Relaxed structures: MoN

Hydrostatic pressure was applied to MoN. The atoms and the lattice relaxed at each pressure.

MoN (P63/mmc), at 4 GPa, relaxed in PBE (VASP):
{"group": "P6_3/mmc", "cell": {"a": 2.848, "c": 11.38}, "sites": [["Mo", "2a", 0, 0, 0], ["Mo", "2b", 0, 0, 0.25], ["N", "4f", "1/3", "2/3", 0.1293]]}

MoN (P63/mmc), at 8 GPa, relaxed in PBE (VASP):
{"group": "P6_3/mmc", "cell": {"a": 2.837, "c": 11.348}, "sites": [["Mo", "2a", 0, 0, 0], ["Mo", "2b", 0, 0, 0.25], ["N", "4f", "1/3", "2/3", 0.1292]]}

MoN (P63/mmc), at 12 GPa, relaxed in PBE (VASP):
{"group": "P6_3/mmc", "cell": {"a": 2.826, "c": 11.317}, "sites": [["Mo", "2a", 0, 0, 0], ["Mo", "2b", 0, 0, 0.25], ["N", "4f", "1/3", "2/3", 0.1291]]}
